Relaxed structures: LuScTi4Co6

In LuScTi4Co6, every Sc atom was replaced by Mg, Y or Zr. Each began in the structure of LuScTi4Co6, and the atoms and the lattice relaxed within its symmetry.

LuMgTi4Co6 (I4/mmm), spin-polarized, relaxed in PBEsol:
{"group": "I4/mmm", "cell": {"a": 4.173, "c": 18.51}, "sites": [["Co", "4d", 0, 0.5, 0.25], ["Co", "8g", 0, 0.5, 0.1004], ["Lu", "2a", 0, 0, 0], ["Mg", "2b", 0, 0, 0.5], ["Ti", "4e", 0, 0, 0.1709], ["Ti", "4e", 0, 0, 0.3325]]}

LuZrTi4Co6 (I4/mmm), spin-polarized, relaxed in PBEsol:
{"group": "I4/mmm", "cell": {"a": 4.149, "c": 19.057}, "sites": [["Co", "4d", 0, 0.5, 0.25], ["Co", "8g", 0, 0.5, 0.1025], ["Lu", "2a", 0, 0, 0], ["Ti", "4e", 0, 0, 0.1708], ["Ti", "4e", 0, 0, 0.3289], ["Zr", "2b", 0, 0, 0.5]]}
